Hexagonal NbTa2MoS8 from first principles

NbTa2MoS8 was modelled from NbW2MoS8 (P-6m2; itself made from MoS2 by substitution) by replacing W by Ta.

PBE+D3(BJ): plane-wave DFT (VASP), gave the structure

Computing times, on virtual CPUs of a shared server
Method | k-points | One run
PBE+D3(BJ) (VASP) | 11×11×1 | 2.8 min on 2 CPUs
MS2 (VASP) | 11×11×1 | 36 min on 2 CPUs
One run is the wall time to compute the 12-atom cell from scratch, at fixed geometry with those k-points, plus any analysis of its bands, orbitals and charges, which differs between methods.

The density of states is a broadened average over interpolated bands, and can be 20% or more from the value at the Fermi level itself. The orbitals' densities at the program's own Fermi level add up to more than the PBE+D3(BJ) density of states. Two such values in three are over 10% too low, and some by half. The formation energy's elemental references include the S8 molecule.

data_NbTa2MoS8
_symmetry_space_group_name_H-M 'P-6m2'
_symmetry_Int_Tables_number 187
_cell_length_a 3.264
_cell_length_b 3.264
_cell_length_c 24.031
_cell_angle_alpha 90
_cell_angle_beta 90
_cell_angle_gamma 120
loop_
_atom_site_label
_atom_site_fract_x
_atom_site_fract_y
_atom_site_fract_z
S1 0.6667 0.3333 0.1846
S2 0.3333 0.6667 0.0656
S3 0.6667 0.3333 0.316
S4 0.3333 0.6667 0.4365
Nb1 0.6667 0.3333 0
Mo1 0.6667 0.3333 0.5
Ta1 0.3333 0.6667 0.2502

Property | PBE+D3(BJ)
Formation energy (eV/atom) | −1.112
Volume per atom (Å³) | 18.47
Density of states within 0.4 eV of E_F (states/eV per atom) | 0.49

It has no band gap in PBE+D3(BJ), and the states at the Fermi level are mainly Ta d, Nb d and S p.